Relaxed structures: MnZn7

In MnZn7, every Mn atom was replaced by Ti, V or Cu. Each began in the structure of MnZn7, and the atoms and the lattice relaxed within its symmetry.

TiZn7 (R-3m), held on the lattice of MnZn7, relaxed in PBEsol (VASP):
{"group": "R-3m", "cell": {"a": 5.348, "c": 13.085}, "sites": [["Ti", "3a", 0, 0, 0], ["Zn", "3b", 0, 0, 0.5], ["Zn", "9d", 0, 0.5, 0.5], ["Zn", "9e", 0, 0.5, 0]]}
